Relaxed structures: MgZr4Cu

Films of MgZr4Cu were cut with (110) or (101) faces. Each has the bulk's composition, and bare surfaces. Indices refer to the conventional cell of the ordered crystal (P4/mmm). The in-plane lattice was held at the bulk's, and all atoms relaxed.

MgZr4Cu (P4/mmm), relaxed in PBEsol:
{"group": "P4/mmm", "cell": {"a": 3.116, "c": 12.687}, "sites": [["Cu", "1d", 0.5, 0.5, 0.5], ["Mg", "1a", 0, 0, 0], ["Zr", "2g", 0, 0, 0.3632], ["Zr", "2h", 0.5, 0.5, 0.1897]]}

MgZr4Cu (P4/mmm), relaxed in r2SCAN+D3(BJ)+SOC:
{"group": "P4/mmm", "cell": {"a": 3.148, "c": 12.611}, "sites": [["Cu", "1d", 0.5, 0.5, 0.5], ["Mg", "1a", 0, 0, 0], ["Zr", "2g", 0, 0, 0.3627], ["Zr", "2h", 0.5, 0.5, 0.1883]]}

The (110) surface of MgZr4Cu (P4/mmm), 8.8 Å film, relaxed in r2SCAN:
24
Lattice="12.7415 0 0 0 4.4769 0 0 0 19.6088" pbc="T T F"
Zr 4.692 2.238 6.371
Zr 8.05 2.238 6.371
Cu 6.371 0 6.491
Zr 2.383 0 6.696
Zr 10.358 0 6.696
Mg 0 2.238 6.666
Cu 6.371 2.238 8.455
Zr 4.713 0 8.64
Zr 8.029 0 8.64
Mg 0 0 8.711
Zr 2.571 2.238 8.681
Zr 10.171 2.238 8.681
Zr 2.571 0 10.928
Zr 10.171 0 10.928
Mg 0 2.238 10.898
Zr 4.713 2.238 10.969
Zr 8.029 2.238 10.969
Cu 6.371 0 11.153
Mg 0 0 12.943
Zr 2.383 2.238 12.912
Zr 10.358 2.238 12.912
Cu 6.371 2.238 13.118
Zr 4.692 0 13.238
Zr 8.05 0 13.238

The (110) surface of MgZr4Cu (P4/mmm), 8.8 Å film, relaxed in PBEsol:
24
Lattice="12.693 0 0 0 4.4061 0 0 0 19.6088" pbc="T T F"
Zr 4.656 2.203 6.432
Zr 8.037 2.203 6.432
Cu 6.347 0 6.563
Mg 0 2.203 6.625
Zr 2.398 0 6.703
Zr 10.295 0 6.703
Cu 6.347 2.203 8.521
Mg 0 0 8.701
Zr 4.673 0 8.665
Zr 8.02 0 8.665
Zr 2.528 2.203 8.682
Zr 10.165 2.203 8.682
Zr 2.528 0 10.927
Zr 10.165 0 10.927
Mg 0 2.203 10.908
Zr 4.673 2.203 10.944
Zr 8.02 2.203 10.944
Cu 6.347 0 11.088
Zr 2.398 2.203 12.906
Zr 10.295 2.203 12.906
Mg 0 0 12.984
Cu 6.347 2.203 13.046
Zr 4.656 0 13.176
Zr 8.037 0 13.176

The (110) surface of MgZr4Cu (P4/mmm), 8.8 Å film, relaxed in r2SCAN+D3(BJ)+SOC:
24
Lattice="12.6097 0 0 0 4.4517 0 0 0 19.6088" pbc="T T F"
Zr 4.641 2.226 6.362
Zr 7.969 2.226 6.362
Cu 6.305 0 6.495
Mg 0 2.226 6.642
Zr 2.353 0 6.67
Zr 10.257 0 6.67
Cu 6.305 2.226 8.466
Zr 4.656 0 8.647
Zr 7.954 0 8.647
Mg 0 0 8.706
Zr 2.522 2.226 8.673
Zr 10.088 2.226 8.673
Zr 2.522 0 10.936
Zr 10.088 0 10.936
Mg 0 2.226 10.903
Zr 4.656 2.226 10.962
Zr 7.954 2.226 10.962
Cu 6.305 0 11.142
Zr 2.353 2.226 12.939
Zr 10.257 2.226 12.939
Mg 0 0 12.967
Cu 6.305 2.226 13.114
Zr 4.641 0 13.247
Zr 7.969 0 13.247

The (101) surface of MgZr4Cu (P4/mmm), 12.1 Å film, relaxed in r2SCAN:
24
Lattice="13.1288 0 0 0 3.1656 0 0 0 24.2751" pbc="T T F"
Zr 8.089 0 6.589
Zr 2.209 1.583 6.715
Mg 12.404 0 7.435
Cu 5.882 1.583 7.391
Zr 3.865 0 8.611
Zr 9.672 1.583 8.591
Zr 7.09 0 9.479
Zr 1.273 1.583 9.579
Mg 11.66 0 10.616
Cu 5.071 1.583 10.754
Zr 8.896 1.583 11.541
Zr 2.978 0 11.663
Zr 6.418 0 12.612
Zr 0.501 1.583 12.734
Cu 4.326 1.583 13.521
Mg 10.865 0 13.659
Zr 8.123 1.583 14.696
Zr 2.306 0 14.796
Zr 5.531 0 15.664
Zr 12.853 1.583 15.684
Mg 10.121 0 16.84
Cu 3.514 1.583 16.884
Zr 7.188 1.583 17.56
Zr 1.308 0 17.686

The (101) surface of MgZr4Cu (P4/mmm), 12.1 Å film, relaxed in PBEsol:
24
Lattice="13.0698 0 0 0 3.1156 0 0 0 24.2751" pbc="T T F"
Zr 8.019 0 6.688
Zr 2.234 1.558 6.818
Cu 5.786 1.558 7.417
Mg 12.369 0 7.491
Zr 9.634 1.558 8.642
Zr 3.848 0 8.695
Zr 7.047 0 9.503
Zr 1.245 1.558 9.632
Mg 11.609 0 10.641
Cu 5.027 1.558 10.792
Zr 8.871 1.558 11.534
Zr 2.941 0 11.69
Zr 6.414 0 12.585
Zr 0.483 1.558 12.741
Cu 4.327 1.558 13.483
Mg 10.815 0 13.634
Zr 8.109 1.558 14.643
Zr 2.308 0 14.773
Zr 5.506 0 15.58
Zr 12.79 1.558 15.633
Mg 10.055 0 16.785
Cu 3.568 1.558 16.858
Zr 7.12 1.558 17.457
Zr 1.335 0 17.587

The (101) surface of MgZr4Cu (P4/mmm), 12.1 Å film, relaxed in r2SCAN+D3(BJ)+SOC:
24
Lattice="12.9966 0 0 0 3.1478 0 0 0 24.2751" pbc="T T F"
Zr 7.975 0 6.61
Zr 2.292 1.574 6.71
Cu 5.742 1.574 7.333
Mg 12.302 0 7.391
Zr 9.608 1.574 8.596
Zr 3.847 0 8.661
Zr 7.023 0 9.482
Zr 1.228 1.574 9.547
Mg 11.556 0 10.619
Cu 5.044 1.574 10.809
Zr 8.835 1.574 11.53
Zr 2.918 0 11.643
Zr 6.383 0 12.632
Zr 0.467 1.574 12.745
Cu 4.257 1.574 13.466
Mg 10.743 0 13.656
Zr 8.074 1.574 14.728
Zr 2.279 0 14.793
Zr 5.455 0 15.615
Zr 12.691 1.574 15.679
Mg 9.997 0 16.884
Cu 3.56 1.574 16.942
Zr 7.01 1.574 17.565
Zr 1.327 0 17.665
